Relaxed structures: WMn2Pt9

One point defect at a time was put into WMn2Pt9: Mn vacancy; Pt vacancy (site 1 of 4); H interstitial. The perfect cell has 24 atoms. Its lattice was held, and the atoms relaxed.

WMn2Pt9 (P4/mmm), spin-polarized, relaxed in r2SCAN (VASP):
{"group": "P4/mmm", "cell": {"a": 3.927, "c": 11.795}, "sites": [["Mn", "2g", 0, 0, 0.3389], ["Pt", "1c", 0.5, 0.5, 0], ["Pt", "2e", 0, 0.5, 0.5], ["Pt", "2h", 0.5, 0.5, 0.3325], ["Pt", "4i", 0, 0.5, 0.1633], ["W", "1a", 0, 0, 0]]}

WMn2Pt9 (P4/mmm), spin-polarized, relaxed in PBEsol (VASP):
{"group": "P4/mmm", "cell": {"a": 3.895, "c": 11.689}, "sites": [["Mn", "2g", 0, 0, 0.3388], ["Pt", "1c", 0.5, 0.5, 0], ["Pt", "2e", 0, 0.5, 0.5], ["Pt", "2h", 0.5, 0.5, 0.333], ["Pt", "4i", 0, 0.5, 0.1647], ["W", "1a", 0, 0, 0]]}

A neutral Mn vacancy in WMn2Pt9 (P4/mmm), 24-atom cell, spin-polarized, relaxed in r2SCAN (VASP):
{"group": "I4mm", "cell": {"a": 5.554, "c": 23.589}, "sites": [["Mn", "2a", 0, 0, 0.33], ["Mn", "2a", 0, 0, 0.6697], ["Mn", "2a", 0, 0, 0.8273], ["Pt", "4b", 0, 0.5, 0.0009], ["Pt", "4b", 0, 0.5, 0.1662], ["Pt", "4b", 0, 0.5, 0.3331], ["Pt", "8c", 0.2473, 0.2473, 0.2479], ["Pt", "8c", 0.2496, 0.2496, 0.0833], ["Pt", "8c", 0.2499, 0.2499, 0.9188], ["W", "2a", 0, 0, 0.0017], ["W", "2a", 0, 0, 0.5019]]}

A neutral Mn vacancy in WMn2Pt9 (P4/mmm), 24-atom cell, spin-polarized, relaxed in PBEsol (VASP):
{"group": "I4mm", "cell": {"a": 5.508, "c": 23.377}, "sites": [["Mn", "2a", 0, 0, 0.3297], ["Mn", "2a", 0, 0, 0.6699], ["Mn", "2a", 0, 0, 0.8275], ["Pt", "4b", 0, 0.5, 0.0008], ["Pt", "4b", 0, 0.5, 0.1666], ["Pt", "4b", 0, 0.5, 0.3328], ["Pt", "8c", 0.2481, 0.2481, 0.2482], ["Pt", "8c", 0.2496, 0.2496, 0.0838], ["Pt", "8c", 0.2499, 0.2499, 0.9179], ["W", "2a", 0, 0, 0.0017], ["W", "2a", 0, 0, 0.5017]]}

A neutral Pt vacancy (site 1 of 4) in WMn2Pt9 (P4/mmm), 24-atom cell, spin-polarized, relaxed in r2SCAN (VASP):
{"group": "I4/mmm", "cell": {"a": 5.554, "c": 23.589}, "sites": [["Mn", "8g", 0, 0.5, 0.1685], ["Pt", "2b", 0, 0, 0.5], ["Pt", "4e", 0, 0, 0.1641], ["Pt", "4e", 0, 0, 0.3347], ["Pt", "8f", 0.25, 0.25, 0.25], ["Pt", "16m", 0.2448, 0.2448, 0.0779], ["W", "4c", 0, 0.5, 0]]}

A neutral Pt vacancy (site 1 of 4) in WMn2Pt9 (P4/mmm), 24-atom cell, spin-polarized, relaxed in PBEsol (VASP):
{"group": "I4/mmm", "cell": {"a": 5.508, "c": 23.377}, "sites": [["Mn", "8g", 0, 0.5, 0.1685], ["Pt", "2b", 0, 0, 0.5], ["Pt", "4e", 0, 0, 0.1646], ["Pt", "4e", 0, 0, 0.3345], ["Pt", "8f", 0.25, 0.25, 0.25], ["Pt", "16m", 0.2453, 0.2453, 0.0788], ["W", "4c", 0, 0.5, 0]]}

A neutral H interstitial in WMn2Pt9 (P4/mmm), 24-atom cell, spin-polarized, relaxed in r2SCAN (VASP):
25
Lattice="-3.9272 3.9272 0 -3.9272 -3.9272 0 3.9272 0 11.7945" pbc="T T T"
W -3.927 -3.85 0.019
Pt -5.904 -1.885 0.019
Pt -1.95 -1.885 0.019
W -3.927 0.079 0.019
Pt -3.927 -1.885 1.927
Pt -5.891 0.079 1.932
Pt -1.964 0.079 1.932
Pt -3.927 2.042 1.939
Pt -1.962 -1.885 3.919
Pt -1.965 2.042 3.919
Mn -3.927 0.067 3.984
Mn 0 0.09 3.984
Pt -1.964 -3.849 5.889
Pt -3.927 -1.885 5.885
Pt 0 -1.885 5.855
Pt -1.964 0.079 5.889
H 0 -1.885 7.618
Mn -3.927 -0.014 7.805
Mn 0 0.171 7.805
Pt -1.95 -1.885 7.895
Pt -1.977 2.042 7.895
Pt 0 -1.885 9.922
Pt -1.964 0.079 9.898
Pt 1.964 0.079 9.898
Pt 0 2.042 9.881

A neutral H interstitial in WMn2Pt9 (P4/mmm), 24-atom cell, spin-polarized, relaxed in PBEsol (VASP):
25
Lattice="-3.8946 3.8946 0 -3.8946 -3.8946 0 3.8946 0 11.6886" pbc="T T T"
W -3.895 -3.818 0.015
Pt -5.851 -1.869 0.016
Pt -1.938 -1.869 0.016
W -3.895 0.079 0.015
Pt -3.895 -1.869 1.926
Pt -5.842 0.078 1.93
Pt -1.947 0.078 1.93
Pt -3.895 2.025 1.935
Pt -1.949 -1.869 3.889
Mn -3.895 0.071 3.947
Mn 0 0.085 3.947
Pt -1.946 2.025 3.889
Pt -1.947 -3.817 5.834
Pt -3.895 -1.869 5.832
Pt 0 -1.869 5.805
Pt -1.947 0.078 5.834
H 0 -1.869 7.626
Mn -3.895 -0.002 7.731
Mn 0 0.158 7.731
Pt -1.948 -1.869 7.808
Pt -1.946 2.025 7.808
Pt 0 -1.869 9.806
Pt -1.947 0.078 9.786
Pt 1.947 0.078 9.786
Pt 0 2.025 9.776
